Relaxed structures: Li2TaNbO6

Biaxial strain was applied to Li2TaNbO6 in the (001) plane. Positive strain is tensile. Indices refer to the conventional cell of the ordered crystal (C2). The atoms and the rest of the lattice relaxed, so that the only stress is the imposed one.

Li2TaNbO6 (C2), -0.75% biaxial strain in the (001) plane, relaxed in PBE (VASP):
{"group": "C2", "cell": {"a": 5.06, "b": 9.65, "c": 5.138, "beta": 101.23}, "sites": [["Li", "2b", 0, 0.3324, 0.5], ["Li", "2b", 0, 0.6662, 0.5], ["Nb", "2a", 0, 0.1566, 0], ["O", "4c", 0.1948, 0.0004, 0.2025], ["O", "4c", 0.2476, 0.2072, 0.7664], ["O", "4c", 0.2481, 0.7932, 0.7644], ["Ta", "2a", 0, 0.8434, 0]]}

Li2TaNbO6 (C2), +0.75% biaxial strain in the (001) plane, relaxed in PBE (VASP):
{"group": "C2", "cell": {"a": 5.136, "b": 9.796, "c": 5.155, "beta": 99.77}, "sites": [["Li", "2b", 0, 0.3256, 0.5], ["Li", "2b", 0, 0.6733, 0.5], ["Nb", "2a", 0, 0.1559, 0], ["O", "4c", 0.1847, 0.0003, 0.1969], ["O", "4c", 0.2459, 0.2111, 0.7676], ["O", "4c", 0.246, 0.7893, 0.7649], ["Ta", "2a", 0, 0.8438, 0]]}

Li2TaNbO6 (C2), +1.5% biaxial strain in the (001) plane, relaxed in PBE (VASP):
{"group": "C2", "cell": {"a": 5.175, "b": 9.869, "c": 5.168, "beta": 98.93}, "sites": [["Li", "2b", 0, 0.3218, 0.5], ["Li", "2b", 0, 0.6773, 0.5], ["Nb", "2a", 0, 0.1555, 0], ["O", "4c", 0.1794, 0.0003, 0.1941], ["O", "4c", 0.2449, 0.2131, 0.7683], ["O", "4c", 0.245, 0.7873, 0.7653], ["Ta", "2a", 0, 0.844, 0]]}

Li2TaNbO6 (C2), +1.5% biaxial strain in the (001) plane, other dimensions held, relaxed in PBE (VASP):
{"group": "C2", "cell": {"a": 5.175, "b": 9.869, "c": 5.148, "beta": 100.67}, "sites": [["Li", "2b", 0, 0.3264, 0.5], ["Li", "2b", 0, 0.6725, 0.5], ["Nb", "2a", 0, 0.156, 0], ["O", "4c", 0.1851, 0.0003, 0.1973], ["O", "4c", 0.2411, 0.2122, 0.7676], ["O", "4c", 0.2412, 0.7882, 0.7648], ["Ta", "2a", 0, 0.8437, 0]]}
